Monoclinic ZrV2SeS5 from first principles

This crystal was built from ZrSn2Se6 (P-31m; itself made from SnSe2 by substitution) by replacing Sn by Hf, then replacing 83.3% of the Se by S in an ordered pattern, then replacing Hf by V.

Method
Structure relaxed by r2SCAN+rVV10 in the program VASP. Also run on that structure: PBEsol+SOC (VASP). Relaxed separately: rev-vdW-DF2 (VASP).

Computing times, on virtual CPUs of a shared Intel Xeon server
Method | k-points | One run
r2SCAN+rVV10 (VASP) | 6×6×5 | 4.1 min on 8 CPUs
rev-vdW-DF2 (VASP) | 6×6×5 | 2.3 min on 6 CPUs
PBEsol+SOC (VASP) | 6×6×5 | 2.6 min on 12 CPUs
OFR2 (VASP) | 6×6×5 | 2.7 min on 4 CPUs
HSE12 (VASP) | 3×3×3 | 16 min on 16 CPUs
HSE06 (VASP) | 3×3×3 | 13 min on 16 CPUs
One run is the wall time to compute the 9-atom cell from scratch, at fixed geometry with those k-points, plus any analysis of its bands, orbitals and charges, which differs between methods.

r2SCAN+rVV10 tends to overstate a metal's moments. The formation energy's elemental references include the S8 molecule. The density of states is a broadened average over interpolated bands, and can be 20% or more from the value at the Fermi level itself. The spins were started parallel, and another order may lie lower.

Structure
The crystal is monoclinic (Cm). Its primitive cell in POSCAR format:
ZrV2SeS5
1.0
5.99 0.0645 -0.001
-2.9392 5.0908 0.0021
-0.0002 0.0003 5.8086
S Se Zr V
5 1 1 2
Direct
0.3512 0.3484 0.7543
0 0.3602 0.2356
0.6504 0.6469 0.2507
0.6488 0.9973 0.7543
0.3496 0.9965 0.2507
0 0.6445 0.7378
0 0.0059 0.0064
0.6447 0.3225 0.005
0.3553 0.6778 0.005

Properties
Property | Method and value
Formation energy (eV/atom) | r2SCAN+rVV10 gives −1.255, rev-vdW-DF2 gives −1.138
Spin moment per atom (μB) | r2SCAN+rVV10 gives 0.23, rev-vdW-DF2 gives 0.22, PBEsol+SOC gives 0.23
Volume per atom (Å³) | r2SCAN+rVV10 gives 19.80, rev-vdW-DF2 gives 19.24
Density of states at E_F (states/eV per atom) | r2SCAN+rVV10 gives 0.41, rev-vdW-DF2 gives 0.52, PBEsol+SOC gives 0.50

It has no band gap in r2SCAN+rVV10, and the states at the Fermi level are mainly V d and S p.